Relaxed structures: MgRuGa

In MgRuGa, every Mg atom was replaced by Al, Zn or Ag. Each began in the structure of MgRuGa, and the atoms and the lattice relaxed within its symmetry.

MgRuGa (Pmmm), relaxed in PBEsol (our DFT code):
{"group": "Pmmm", "cell": {"a": 2.928, "b": 4.023, "c": 4.567}, "sites": [["Ga", "1g", 0, 0.5, 0.5], ["Mg", "1a", 0, 0, 0], ["Ru", "1d", 0.5, 0, 0.5]]}

MgRuGa (Pmmm), relaxed in LDA (GPAW):
{"group": "Pmmm", "cell": {"a": 2.907, "b": 3.987, "c": 4.512}, "sites": [["Ga", "1g", 0, 0.5, 0.5], ["Mg", "1a", 0, 0, 0], ["Ru", "1d", 0.5, 0, 0.5]]}

MgRuGa (Pmmm), relaxed in SOGGA (VASP):
{"group": "Pmmm", "cell": {"a": 2.913, "b": 4.021, "c": 4.567}, "sites": [["Ga", "1g", 0, 0.5, 0.5], ["Mg", "1a", 0, 0, 0], ["Ru", "1d", 0.5, 0, 0.5]]}

MgRuGa (Pmmm), relaxed in LAK (VASP):
{"group": "Pmmm", "cell": {"a": 2.972, "b": 4.119, "c": 4.583}, "sites": [["Ga", "1g", 0, 0.5, 0.5], ["Mg", "1a", 0, 0, 0], ["Ru", "1d", 0.5, 0, 0.5]]}

MgRuGa (Pmmm), relaxed in HSE06 (our DFT code):
{"group": "Pmmm", "cell": {"a": 2.98, "b": 3.984, "c": 4.531}, "sites": [["Ga", "1g", 0, 0.5, 0.5], ["Mg", "1a", 0, 0, 0], ["Ru", "1d", 0.5, 0, 0.5]]}

AlRuGa (Pmmm), relaxed in PBEsol (our DFT code):
{"group": "Pmmm", "cell": {"a": 2.84, "b": 4.169, "c": 4.183}, "sites": [["Al", "1a", 0, 0, 0], ["Ga", "1g", 0, 0.5, 0.5], ["Ru", "1d", 0.5, 0, 0.5]]}

AlRuGa (Pmmm), relaxed in SOGGA (VASP):
{"group": "Pmmm", "cell": {"a": 2.833, "b": 4.158, "c": 4.175}, "sites": [["Al", "1a", 0, 0, 0], ["Ga", "1g", 0, 0.5, 0.5], ["Ru", "1d", 0.5, 0, 0.5]]}

AlRuGa (Pmmm), relaxed in LAK (VASP):
{"group": "Pmmm", "cell": {"a": 2.869, "b": 4.225, "c": 4.27}, "sites": [["Al", "1a", 0, 0, 0], ["Ga", "1g", 0, 0.5, 0.5], ["Ru", "1f", 0.5, 0.5, 0]]}

AlRuGa (Pmmm), relaxed in HSE06 (our DFT code):
{"group": "Pmmm", "cell": {"a": 2.839, "b": 4.169, "c": 4.194}, "sites": [["Al", "1a", 0, 0, 0], ["Ga", "1g", 0, 0.5, 0.5], ["Ru", "1f", 0.5, 0.5, 0]]}

ZnRuGa (Pmmm), relaxed in PBEsol (our DFT code):
{"group": "Pmmm", "cell": {"a": 2.81, "b": 4.117, "c": 4.267}, "sites": [["Ga", "1g", 0, 0.5, 0.5], ["Ru", "1d", 0.5, 0, 0.5], ["Zn", "1a", 0, 0, 0]]}

ZnRuGa (Pmmm), relaxed in LDA (GPAW):
{"group": "Pmmm", "cell": {"a": 2.797, "b": 4.075, "c": 4.2}, "sites": [["Ga", "1g", 0, 0.5, 0.5], ["Ru", "1d", 0.5, 0, 0.5], ["Zn", "1a", 0, 0, 0]]}

ZnRuGa (Pmmm), relaxed in SOGGA (VASP):
{"group": "Pmmm", "cell": {"a": 2.797, "b": 4.112, "c": 4.26}, "sites": [["Ga", "1g", 0, 0.5, 0.5], ["Ru", "1d", 0.5, 0, 0.5], ["Zn", "1a", 0, 0, 0]]}

ZnRuGa (Pmmm), relaxed in LAK (VASP):
{"group": "Pmmm", "cell": {"a": 2.833, "b": 4.215, "c": 4.427}, "sites": [["Ga", "1g", 0, 0.5, 0.5], ["Ru", "1d", 0.5, 0, 0.5], ["Zn", "1a", 0, 0, 0]]}

ZnRuGa (Pmmm), relaxed in HSE06 (our DFT code):
{"group": "Pmmm", "cell": {"a": 2.837, "b": 4.105, "c": 4.31}, "sites": [["Ga", "1g", 0, 0.5, 0.5], ["Ru", "1d", 0.5, 0, 0.5], ["Zn", "1a", 0, 0, 0]]}

AgRuGa (Pmmm), relaxed in PBEsol (our DFT code):
{"group": "Pmmm", "cell": {"a": 2.776, "b": 4.099, "c": 4.689}, "sites": [["Ag", "1a", 0, 0, 0], ["Ga", "1g", 0, 0.5, 0.5], ["Ru", "1d", 0.5, 0, 0.5]]}

AgRuGa (Pmmm), relaxed in SOGGA (VASP):
{"group": "Pmmm", "cell": {"a": 2.763, "b": 4.097, "c": 4.665}, "sites": [["Ag", "1a", 0, 0, 0], ["Ga", "1g", 0, 0.5, 0.5], ["Ru", "1d", 0.5, 0, 0.5]]}

AgRuGa (Pmmm), relaxed in LAK (VASP):
{"group": "Pmmm", "cell": {"a": 2.865, "b": 4.139, "c": 4.918}, "sites": [["Ag", "1a", 0, 0, 0], ["Ga", "1g", 0, 0.5, 0.5], ["Ru", "1d", 0.5, 0, 0.5]]}

AgRuGa (Pmmm), relaxed in HSE06 (our DFT code):
{"group": "Pmmm", "cell": {"a": 2.824, "b": 4.045, "c": 4.772}, "sites": [["Ag", "1a", 0, 0, 0], ["Ga", "1g", 0, 0.5, 0.5], ["Ru", "1d", 0.5, 0, 0.5]]}

ZnRuGa (Pmmm), held on the lattice of MgRuGa, relaxed in r2SCAN (our DFT code):
{"group": "Pmmm", "cell": {"a": 2.952, "b": 4.022, "c": 4.559}, "sites": [["Ga", "1g", 0, 0.5, 0.5], ["Ru", "1d", 0.5, 0, 0.5], ["Zn", "1a", 0, 0, 0]]}

ZnRuGa (Pmmm), held on the lattice of MgRuGa, relaxed in PBEsol (our DFT code):
{"group": "Pmmm", "cell": {"a": 2.928, "b": 4.023, "c": 4.567}, "sites": [["Ga", "1g", 0, 0.5, 0.5], ["Ru", "1d", 0.5, 0, 0.5], ["Zn", "1a", 0, 0, 0]]}

ZnRuGa (Pmmm), held on the lattice of MgRuGa, relaxed in SOGGA (VASP):
{"group": "Pmmm", "cell": {"a": 2.913, "b": 4.021, "c": 4.567}, "sites": [["Ga", "1g", 0, 0.5, 0.5], ["Ru", "1d", 0.5, 0, 0.5], ["Zn", "1a", 0, 0, 0]]}

ZnRuGa (Pmmm), held on the lattice of MgRuGa, relaxed in LAK (VASP):
{"group": "Pmmm", "cell": {"a": 2.972, "b": 4.12, "c": 4.583}, "sites": [["Ga", "1g", 0, 0.5, 0.5], ["Ru", "1d", 0.5, 0, 0.5], ["Zn", "1a", 0, 0, 0]]}

ZnRuGa (Pmmm), held on the lattice of MgRuGa, relaxed in HSE06 (our DFT code):
{"group": "Pmmm", "cell": {"a": 2.98, "b": 3.984, "c": 4.531}, "sites": [["Ga", "1g", 0, 0.5, 0.5], ["Ru", "1d", 0.5, 0, 0.5], ["Zn", "1a", 0, 0, 0]]}
